Relaxed structures: Mg2PN3

In Mg2PN3, one P atom in 6 was replaced by Fe, Co or Se. All runs used one cell of 36 atoms, in which the atoms and the lattice relaxed.

Fe substituting for P in Mg2PN3 (Cmc21), 1 in 6, spin-polarized, relaxed in r2SCAN:
36
Lattice="-4.8599 -2.8023 4.8029 4.8599 -2.8023 4.8029 0 5.6575 4.8345" pbc="T T T"
P 0 1.927 2.328
Mg -1.554 -0.912 2.366
Mg 1.554 -0.912 2.366
N 0 3.453 3.056
P 0 -1.924 4.665
P 0 3.751 4.732
Mg -3.274 -1.843 4.82
Mg 3.274 -1.843 4.82
Mg -1.594 0.955 4.799
Mg 1.594 0.955 4.799
N -1.356 -1.109 5.042
N 1.356 -1.109 5.042
N 0 2.216 5.433
Fe 0 -3.714 7.113
P 0 1.928 7.116
Mg -1.569 -0.92 7.162
Mg 1.569 -0.92 7.162
Mg -3.255 1.871 7.223
Mg 3.255 1.871 7.223
N -3.489 -1.673 7.473
N 3.489 -1.673 7.473
N -1.36 1.121 7.458
N 1.36 1.121 7.458
N 0 3.482 7.8
N 0 -2.054 7.94
P 0 -1.815 9.577
Mg -1.59 0.961 9.574
Mg 1.59 0.961 9.574
N -3.494 1.755 9.879
N 3.494 1.755 9.879
N -1.379 -1.055 9.958
N 1.379 -1.055 9.958
N 0 2.178 10.085
N 0 -3.381 10.262
N -1.446 1.114 12.331
N 1.446 1.114 12.331

Fe substituting for P in Mg2PN3 (Cmc21), 1 in 6, spin-polarized, relaxed in PBEsol (doubtful):
36
Lattice="-4.8764 -2.8461 4.7431 4.8764 -2.8461 4.7431 0 5.6816 4.7367" pbc="T T T"
P 0 1.93 2.266
Mg -1.56 -0.936 2.375
Mg 1.56 -0.936 2.375
N 0 3.461 2.973
P 0 -1.922 4.624
P 0 3.757 4.648
Mg -1.6 0.958 4.726
Mg 1.6 0.958 4.726
Mg -3.279 -1.898 4.785
Mg 3.279 -1.898 4.785
N -1.371 -1.101 4.949
N 1.371 -1.101 4.949
N 0 2.213 5.329
P 0 1.912 7.009
Fe 0 -3.824 7.056
Mg -1.571 -0.949 7.075
Mg 1.571 -0.949 7.075
Mg -3.268 1.844 7.121
Mg 3.268 1.844 7.121
N -3.499 -1.72 7.336
N 3.499 -1.72 7.336
N -1.366 1.102 7.346
N 1.366 1.102 7.346
N 0 -2.145 7.735
N 0 3.464 7.677
P 0 -1.903 9.4
Mg -1.576 0.94 9.477
Mg 1.576 0.94 9.477
N -3.502 1.718 9.725
N 3.502 1.718 9.725
N -1.376 -1.111 9.764
N 1.376 -1.111 9.764
N 0 2.215 9.996
N 0 -3.458 10.083
N -1.449 1.053 12.118
N 1.449 1.053 12.118

Fe substituting for P in Mg2PN3 (Cmc21), 1 in 6, spin-polarized, relaxed in r2SCAN+rVV10:
36
Lattice="-4.8551 -2.7996 4.7862 4.8551 -2.7996 4.7862 0 5.6519 4.8177" pbc="T T T"
P 0 1.924 2.318
Mg -1.553 -0.911 2.362
Mg 1.553 -0.911 2.362
N 0 3.451 3.04
P 0 -1.921 4.647
P 0 3.748 4.714
Mg -3.27 -1.841 4.807
Mg 3.27 -1.841 4.807
Mg -1.593 0.955 4.787
Mg 1.593 0.955 4.787
N -1.356 -1.106 5.023
N 1.356 -1.106 5.023
N 0 2.213 5.41
Fe 0 -3.712 7.088
Mg -1.569 -0.919 7.14
Mg 1.569 -0.919 7.14
P 0 1.926 7.091
Mg -3.251 1.869 7.203
Mg 3.251 1.869 7.203
N -3.484 -1.672 7.446
N 3.484 -1.672 7.446
N -1.36 1.119 7.431
N 1.36 1.119 7.431
N 0 3.48 7.769
N 0 -2.051 7.906
P 0 -1.813 9.542
Mg -1.59 0.96 9.546
Mg 1.59 0.96 9.546
N -3.49 1.754 9.844
N 3.49 1.754 9.844
N -1.379 -1.054 9.923
N 1.379 -1.054 9.923
N 0 2.175 10.046
N 0 -3.379 10.221
N -1.447 1.112 12.285
N 1.447 1.112 12.285

Fe substituting for P in Mg2PN3 (Cmc21), 1 in 6, spin-polarized, relaxed in HSE06 (doubtful):
36
Lattice="-4.8613 -2.8301 4.7449 4.8613 -2.8301 4.7449 0 5.6573 4.7432" pbc="T T T"
P 0 1.926 2.269
Mg -1.554 -0.93 2.37
Mg 1.554 -0.93 2.37
N 0 3.445 2.985
P 0 -1.921 4.626
Mg -1.596 0.951 4.727
Mg 1.596 0.951 4.727
P 0 3.74 4.653
Mg -3.268 -1.888 4.79
Mg 3.268 -1.888 4.79
N -1.361 -1.104 4.957
N 1.361 -1.104 4.957
N 0 2.207 5.339
P 0 1.91 7.011
Fe 0 -3.796 7.062
Mg -1.567 -0.941 7.074
Mg 1.567 -0.941 7.074
Mg -3.26 1.843 7.117
Mg 3.26 1.843 7.117
N -3.493 -1.705 7.342
N 3.493 -1.705 7.342
N -1.359 1.105 7.348
N 1.359 1.105 7.348
N 0 3.448 7.692
N 0 -2.126 7.752
P 0 -1.887 9.408
Mg -1.576 0.939 9.466
Mg 1.576 0.939 9.466
N -3.496 1.71 9.736
N 3.496 1.71 9.736
N -1.368 -1.102 9.774
N 1.368 -1.102 9.774
N 0 2.201 10.008
N 0 -3.432 10.097
N -1.435 1.067 12.136
N 1.435 1.067 12.136

Co substituting for P in Mg2PN3 (Cmc21), 1 in 6, relaxed in r2SCAN:
36
Lattice="-4.8755 -2.8324 4.7336 4.8755 -2.8324 4.7336 0 5.6746 4.7395" pbc="T T T"
P 0 1.923 2.267
Mg -1.563 -0.929 2.359
Mg 1.563 -0.929 2.359
N 0 3.453 2.97
P 0 -1.91 4.617
P 0 3.755 4.64
Mg -1.596 0.956 4.728
Mg 1.596 0.956 4.728
Mg -3.277 -1.882 4.753
Mg 3.277 -1.882 4.753
N -1.365 -1.1 4.957
N 1.365 -1.1 4.957
N 0 2.217 5.33
Co 0 -3.759 7.026
P 0 1.918 7.006
Mg -1.585 -0.933 7.075
Mg 1.585 -0.933 7.075
Mg -3.269 1.856 7.118
Mg 3.269 1.856 7.118
N -3.504 -1.707 7.334
N 3.504 -1.707 7.334
N -1.363 1.114 7.345
N 1.363 1.114 7.345
N 0 -2.119 7.73
N 0 3.468 7.679
P 0 -1.893 9.397
Mg -1.588 0.945 9.487
Mg 1.588 0.945 9.487
N -1.373 -1.108 9.749
N 1.373 -1.108 9.749
N -3.509 1.728 9.706
N 3.509 1.728 9.706
N 0 2.211 9.973
N 0 -3.444 10.067
N -1.452 1.072 12.094
N 1.452 1.072 12.094

Co substituting for P in Mg2PN3 (Cmc21), 1 in 6, relaxed in PBEsol:
36
Lattice="-4.8827 -2.8395 4.7326 4.8827 -2.8395 4.7326 0 5.6879 4.7379" pbc="T T T"
P 0 1.926 2.269
Mg -1.564 -0.93 2.359
Mg 1.564 -0.93 2.359
N 0 3.462 2.967
P 0 -1.913 4.619
P 0 3.766 4.641
Mg -3.284 -1.885 4.749
Mg 3.284 -1.885 4.749
Mg -1.597 0.959 4.729
Mg 1.597 0.959 4.729
N -1.37 -1.099 4.955
N 1.37 -1.099 4.955
N 0 2.223 5.328
Co 0 -3.774 7.025
P 0 1.923 7.008
Mg -1.585 -0.937 7.075
Mg 1.585 -0.937 7.075
Mg -3.273 1.858 7.116
Mg 3.273 1.858 7.116
N -3.506 -1.713 7.335
N 3.506 -1.713 7.335
N -1.367 1.113 7.345
N 1.367 1.113 7.345
N 0 -2.133 7.723
N 0 3.476 7.675
P 0 -1.901 9.394
Mg -1.587 0.948 9.49
Mg 1.587 0.948 9.49
N -1.378 -1.11 9.743
N 1.378 -1.11 9.743
N -3.511 1.736 9.702
N 3.511 1.736 9.702
N 0 2.218 9.972
N 0 -3.455 10.064
N -1.454 1.072 12.084
N 1.454 1.072 12.084

Co substituting for P in Mg2PN3 (Cmc21), 1 in 6, relaxed in r2SCAN+rVV10:
36
Lattice="-4.871 -2.8304 4.7152 4.871 -2.8304 4.7152 0 5.6703 4.7209" pbc="T T T"
P 0 1.921 2.256
Mg -1.562 -0.927 2.355
Mg 1.562 -0.927 2.355
N 0 3.451 2.953
P 0 -1.908 4.599
P 0 3.753 4.621
Mg -3.273 -1.881 4.738
Mg 3.273 -1.881 4.738
Mg -1.594 0.955 4.715
Mg 1.594 0.955 4.715
N -1.365 -1.097 4.936
N 1.365 -1.097 4.936
N 0 2.214 5.305
Co 0 -3.757 7
P 0 1.916 6.978
Mg -1.585 -0.931 7.052
Mg 1.585 -0.931 7.052
Mg -3.265 1.854 7.096
Mg 3.265 1.854 7.096
N -3.5 -1.707 7.303
N 3.5 -1.707 7.303
N -1.363 1.112 7.316
N 1.363 1.112 7.316
N 0 3.466 7.644
N 0 -2.116 7.692
P 0 -1.891 9.358
Mg -1.586 0.944 9.458
Mg 1.586 0.944 9.458
N -1.373 -1.107 9.709
N 1.373 -1.107 9.709
N -3.505 1.728 9.666
N 3.505 1.728 9.666
N 0 2.21 9.932
N 0 -3.443 10.02
N -1.452 1.07 12.043
N 1.452 1.07 12.043

Co substituting for P in Mg2PN3 (Cmc21), 1 in 6, relaxed in HSE06:
36
Lattice="-4.8637 -2.8261 4.7368 4.8637 -2.8261 4.7368 0 5.6632 4.7434" pbc="T T T"
P 0 1.923 2.273
Mg -1.561 -0.925 2.357
Mg 1.561 -0.925 2.357
N 0 3.446 2.981
P 0 -1.91 4.622
P 0 3.746 4.648
Mg -1.592 0.951 4.727
Mg 1.592 0.951 4.727
Mg -3.272 -1.88 4.758
Mg 3.272 -1.88 4.758
N -1.361 -1.102 4.962
N 1.361 -1.102 4.962
N 0 2.214 5.339
Co 0 -3.748 7.028
P 0 1.918 7.011
Mg -1.58 -0.931 7.075
Mg 1.58 -0.931 7.075
Mg -3.264 1.856 7.112
Mg 3.264 1.856 7.112
N -3.497 -1.701 7.342
N 3.497 -1.701 7.342
N -1.36 1.115 7.349
N 1.36 1.115 7.349
N 0 -2.121 7.738
N 0 3.459 7.691
P 0 -1.89 9.403
Mg -1.585 0.943 9.477
Mg 1.585 0.943 9.477
N -3.501 1.723 9.719
N 3.501 1.723 9.719
N -1.369 -1.104 9.755
N 1.369 -1.104 9.755
N 0 2.205 9.991
N 0 -3.431 10.083
N -1.434 1.079 12.111
N 1.434 1.079 12.111

Se substituting for P in Mg2PN3 (Cmc21), 1 in 6, spin-polarized, relaxed in r2SCAN:
36
Lattice="-4.8335 -2.8112 4.9533 4.8335 -2.8112 4.9533 0 5.6129 4.9483" pbc="T T T"
Mg -1.572 -0.933 2.403
Mg 1.572 -0.933 2.403
P 0 1.916 2.41
N 0 3.435 3.168
P 0 -1.946 4.745
Mg -1.592 0.917 4.905
Mg 1.592 0.917 4.905
P 0 3.701 4.875
Mg -3.245 -1.889 5.002
Mg 3.245 -1.889 5.002
N -1.34 -1.145 5.212
N 1.34 -1.145 5.212
N 0 2.162 5.58
Mg -1.558 -0.929 7.304
Mg 1.558 -0.929 7.304
P 0 1.9 7.285
Se 0 -3.689 7.406
Mg -3.244 1.866 7.405
Mg 3.244 1.866 7.405
N -1.362 1.09 7.629
N 1.362 1.09 7.629
N -3.46 -1.697 7.706
N 3.46 -1.697 7.706
N 0 3.472 7.969
N 0 -2.02 8.256
Mg -1.604 0.896 9.723
Mg 1.604 0.896 9.723
P 0 -1.833 9.94
N 0 2.078 10.107
N -3.466 1.678 10.196
N 3.466 1.678 10.196
N -1.375 -1.072 10.3
N 1.375 -1.072 10.3
N 0 -3.401 10.622
N -1.436 1.056 12.839
N 1.436 1.056 12.839

Se substituting for P in Mg2PN3 (Cmc21), 1 in 6, spin-polarized, relaxed in PBEsol:
36
Lattice="-4.844 -2.8152 4.9373 4.844 -2.8152 4.9373 0 5.6372 4.9416" pbc="T T T"
Mg -1.572 -0.932 2.398
Mg 1.572 -0.932 2.398
P 0 1.923 2.402
N 0 3.446 3.158
P 0 -1.95 4.735
Mg -1.594 0.925 4.896
Mg 1.594 0.925 4.896
P 0 3.718 4.864
Mg -3.255 -1.887 4.983
Mg 3.255 -1.887 4.983
N -1.347 -1.143 5.194
N 1.347 -1.143 5.194
N 0 2.176 5.569
Mg -1.563 -0.921 7.29
Mg 1.563 -0.921 7.29
P 0 1.913 7.275
Se 0 -3.689 7.361
Mg -3.252 1.877 7.397
Mg 3.252 1.877 7.397
N -1.367 1.101 7.616
N 1.367 1.101 7.616
N -3.466 -1.697 7.683
N 3.466 -1.697 7.683
N 0 3.488 7.954
N 0 -2 8.225
Mg -1.608 0.907 9.711
Mg 1.608 0.907 9.711
P 0 -1.826 9.908
N 0 2.094 10.111
N -3.473 1.699 10.165
N 3.473 1.699 10.165
N -1.382 -1.067 10.274
N 1.382 -1.067 10.274
N 0 -3.402 10.581
N -1.441 1.07 12.787
N 1.441 1.07 12.787

Se substituting for P in Mg2PN3 (Cmc21), 1 in 6, spin-polarized, relaxed in r2SCAN+rVV10:
36
Lattice="-4.8278 -2.806 4.9375 4.8278 -2.806 4.9375 0 5.6071 4.9352" pbc="T T T"
Mg -1.57 -0.93 2.398
Mg 1.57 -0.93 2.398
P 0 1.913 2.402
N 0 3.433 3.155
P 0 -1.943 4.729
Mg -1.591 0.916 4.895
Mg 1.591 0.916 4.895
P 0 3.698 4.859
Mg -3.242 -1.884 4.988
Mg 3.242 -1.884 4.988
N -1.34 -1.143 5.196
N 1.34 -1.143 5.196
N 0 2.159 5.561
Mg -1.557 -0.926 7.285
Mg 1.557 -0.926 7.285
P 0 1.899 7.263
Se 0 -3.679 7.376
Mg -3.24 1.867 7.388
Mg 3.24 1.867 7.388
N -1.362 1.09 7.606
N 1.362 1.09 7.606
N -3.454 -1.694 7.683
N 3.454 -1.694 7.683
N 0 3.47 7.943
N 0 -2.01 8.227
Mg -1.604 0.896 9.697
Mg 1.604 0.896 9.697
P 0 -1.826 9.909
N 0 2.075 10.078
N -3.461 1.681 10.164
N 3.461 1.681 10.164
N -1.375 -1.067 10.27
N 1.375 -1.067 10.27
N 0 -3.395 10.585
N -1.435 1.06 12.797
N 1.435 1.06 12.797

Se substituting for P in Mg2PN3 (Cmc21), 1 in 6, spin-polarized, relaxed in HSE06:
36
Lattice="-4.8275 -2.8053 4.9437 4.8275 -2.8053 4.9437 0 5.6053 4.9411" pbc="T T T"
Mg -1.57 -0.929 2.395
Mg 1.57 -0.929 2.395
P 0 1.914 2.41
N 0 3.427 3.166
P 0 -1.945 4.735
Mg -1.589 0.914 4.9
Mg 1.589 0.914 4.9
P 0 3.694 4.866
Mg -3.241 -1.884 4.984
Mg 3.241 -1.884 4.984
N -1.337 -1.148 5.205
N 1.337 -1.148 5.205
N 0 2.164 5.576
Mg -1.557 -0.925 7.294
Mg 1.557 -0.925 7.294
P 0 1.903 7.275
Se 0 -3.665 7.389
Mg -3.24 1.871 7.392
Mg 3.24 1.871 7.392
N -1.359 1.093 7.615
N 1.359 1.093 7.615
N -3.457 -1.691 7.697
N 3.457 -1.691 7.697
N 0 3.467 7.96
N 0 -2.03 8.246
Mg -1.604 0.894 9.706
Mg 1.604 0.894 9.706
P 0 -1.835 9.926
N 0 2.072 10.091
N -3.464 1.678 10.175
N 3.464 1.678 10.175
N -1.372 -1.073 10.279
N 1.372 -1.073 10.279
N 0 -3.393 10.609
N -1.427 1.069 12.807
N 1.427 1.069 12.807
